SrPbSn2O6 (P4/nbm)

This crystal was derived from SrSnO3 (I4/mcm) by replacing 50% of the Sr by Pb in an ordered pattern, then rearranging the Pb and Sr atoms into a pattern of space group P4/nbm.

Structure relaxed by HSE06 in the program VASP. Also run on that structure: G0W0@HSE06 (VASP). Relaxed separately: r2SCAN (VASP).

Computing times, on virtual CPUs of a shared Intel Xeon server
Method | k-points | One run
HSE06 (VASP) | 3×3×2 | 10 min on 16 CPUs
r2SCAN (VASP) | 4×4×3 | 4.8 min on 2 CPUs
revTPSS (VASP) | 4×4×3 | 6.9 min on 1 CPU
LMBJ (VASP) | 4×4×3 | 6 min on 2 CPUs
DD-r2SCANH (VASP) | 2×2×2 | 4.9 min on 12 CPUs
G0W0@HSE06 (VASP) | 2×2×2 | 97 min on 16 CPUs
evGW0@r2SCAN (VASP) | 2×2×2 | 28 min on 16 CPUs
G0W0+BSE (VASP) | 4×4×3 | 17 min on 16 CPUs
One run is the wall time to compute the 20-atom cell from scratch, at fixed geometry with those k-points, plus any analysis of its bands, orbitals and charges, which differs between methods. One run of DD-r2SCANH (VASP) leaves out the run for its permittivity. Semilocal runs correct the energies, forces and stresses of HSE06 (VASP) for a coarse k-mesh, and a single run's time leaves them out. The time of a method with +BSE in its name includes its semilocal bands and screening, but not the run whose gap it borrows.

A machine-learned potential finds that this structure, once disturbed, distorts and gains at least 8 meV per atom. The G0W0@HSE06 gap is rough, as its basis and k-mesh aren't fully converged. Spin-orbit coupling is left out of the properties listed below, though the crystal holds Pb. The HSE06 k-mesh is coarse, which can put its gap about 0.05 eV off.

The crystal is tetragonal (P4/nbm). Its primitive cell in fractional coordinates:
a, b, c = 5.691, 5.691, 8.237 Å; α, β, γ = 90°, 90°, 90°
O 0 0 0.75
O 0.5 0.5 0.25
O 0 0 0.25
O 0.5 0.5 0.75
O 0.7001 0.2001 0.0034
O 0.2001 0.7001 0.4966
O 0.7999 0.2999 0.4966
O 0.2999 0.7999 0.0034
O 0.2001 0.2999 0.0034
O 0.7001 0.7999 0.4966
O 0.2999 0.2001 0.4966
O 0.7999 0.7001 0.0034
Pb 0.5 0 0.75
Pb 0 0.5 0.75
Sr 0 0.5 0.25
Sr 0.5 0 0.25
Sn 0 0 0.0004
Sn 0.5 0.5 0.4996
Sn 0 0 0.4996
Sn 0.5 0.5 0.0004

At 0 K, the machine-learned potential MACE-MPA-0 finds it unstable, with imaginary vibration at the zone centre (down to 100i cm⁻¹).

Method | Band gap (eV) | Formation energy (eV/atom) | Volume per atom (Å³) | Harmonic-mean electron mass (m_e)
HSE06 | 3.00 | −1.857 | 13.34 | n/a
G0W0@HSE06 | 3.82 | n/a | n/a | n/a
r2SCAN | 2.27 | −2.058 | 13.42 | 0.444

In HSE06 the gap is indirect. The self-consistent evGW0@r2SCAN in the program VASP gives a band gap of 3.63 eV. Excitons were added by the Bethe-Salpeter equation (G0W0+BSE, in VASP), on r2SCAN bands moved rigidly to the gap of G0W0@HSE06. The equation's k-mesh and limited bands can put its refractive index 5% off, or 10% near the absorption edge. Too narrow a borrowed gap puts the excitons too low by as much, and an index too high. In G0W0+BSE, the mean refractive index at 589 nm is 2.18.